Relaxed structures: BaPbI

Sheets with different numbers of (0001) layers were taken from layered BaPbI, stacked as in the bulk. Indices refer to the conventional cell of the ordered crystal (R-3m). Each sheet stands free in vacuum, and its atoms and in-plane lattice relaxed.

A sheet of BaPbI (R-3m), 1 layer, relaxed in r2SCAN+D3(BJ) (VASP):
6
Lattice="4.9403 0 0 -2.4702 4.2785 0 0 0 21.9688" pbc="T T F"
I 0 2.852 6.379
Ba 0 0 8.278
Pb 2.47 1.426 10.368
Pb 0 2.852 11.601
Ba 0 0 13.691
I 2.47 1.426 15.589

A sheet of BaPbI (R-3m), 1 layer, relaxed in rev-vdW-DF2 (Quantum ESPRESSO):
6
Lattice="4.9596 0 0 -2.4798 4.2952 0 0 0 21.9688" pbc="T T F"
I 0 2.863 6.416
Ba 0 0 8.301
Pb 2.48 1.432 10.364
Pb 0 2.863 11.605
Ba 0 0 13.668
I 2.48 1.432 15.553

A sheet of BaPbI (R-3m), 2 layers, relaxed in r2SCAN+D3(BJ) (VASP):
12
Lattice="4.9456 0 0 -2.4728 4.283 0 0 0 34.053" pbc="T T F"
I 0 2.855 6.218
Ba 0 0 8.113
Pb 2.473 1.428 10.199
Pb 0 2.855 11.432
Ba 0 0 13.513
I 2.473 1.428 15.393
I 0 0 18.66
Ba 2.473 1.428 20.54
Pb 0 2.855 22.621
Pb 0 0 23.854
Ba 2.473 1.428 25.94
I 0 2.855 27.835

A sheet of BaPbI (R-3m), 2 layers, relaxed in rev-vdW-DF2 (Quantum ESPRESSO):
12
Lattice="4.971 0 0 -2.4855 4.305 0 0 0 34.053" pbc="T T F"
I 0 2.87 6.355
Ba 0 0 8.232
Pb 2.485 1.435 10.289
Pb 0 2.87 11.529
Ba 0 0 13.58
I 2.485 1.435 15.441
I 0 0 18.612
Ba 2.485 1.435 20.473
Pb 0 2.87 22.524
Pb 0 0 23.764
Ba 2.485 1.435 25.821
I 0 2.87 27.698
